Tetragonal CaCdGa3 from first principles

This crystal was derived from CaZnGa3 (I-4m2) by replacing Zn by Cd.

How was it computed?
The geometry is from r2SCAN (our DFT code, 500 eV cutoff) under symmetry constraints. Values from the hybrid HSE06 (our DFT code), PBEsol (our DFT code) and the machine-learned potential PET-MAD-S 1.6 follow a separate relaxation.

Computing times, on virtual CPUs of a shared AMD EPYC server
Method | k-points | One run
r2SCAN (our DFT code) | 9×9×9 | 64 s on 1 CPU
r2SCAN (VASP) | 9×9×9 | not given
PBEsol (our DFT code) | 9×9×9 | 38 s on 1 CPU
MS2 (VASP) | 9×9×9 | not given
HSE06 (our DFT code) | 7×7×7 | 64 s on 4 CPUs
HSE12 (our DFT code) | 7×7×7 | 58 s on 4 CPUs
PET-MAD-S 1.6 | n/a | under 1 s on 1 CPU
One run is the wall time to compute the 5-atom cell from scratch, at fixed geometry with those k-points, plus any analysis of its bands, orbitals and charges, which differs between methods.

HSE06 tends to make a metal's bands too wide and its moments too large, so a GGA is often nearer to measurement. The density of states is a broadened average over interpolated bands, and can be 20% or more from the value at the Fermi level itself.

What does the calculation predict?
Property | r2SCAN | HSE06 | PBEsol | PET-MAD-S 1.6
Formation energy (eV/atom) | −0.384 | −0.349 | −0.358 | −0.381
Volume per atom (Å³) | 20.90 | 21.32 | 20.49 | 20.89
Bulk modulus (GPa) | n/a | 54 | 58 | 55
Density of states at E_F (states/eV per atom) | 0.20 | 0.17 | 0.21 | n/a
Shear modulus (GPa) | n/a | n/a | 33 | 29
Debye temperature from elasticity (K) | n/a | n/a | 286 | 268
Highest phonon at Γ (cm⁻¹) | 247 | 248 | 249 | 246

It has no band gap in r2SCAN. It has none in HSE06 or HSE12 either.

What is known of its stability?
At 0 K, r2SCAN finds no imaginary vibration at the zone centre.

Where are the atoms?
{"space_group": "I-4m2 (No. 119)", "abc_angstrom": [4.319, 4.319, 11.205], "angles": [90, 90, 90], "sites": [["Ca", "2a", 0, 0, 0], ["Cd", "2c", 0, 0.5, 0.25], ["Ga", "2d", 0.5, 0, 0.25], ["Ga", "4e", 0, 0, 0.3911]]}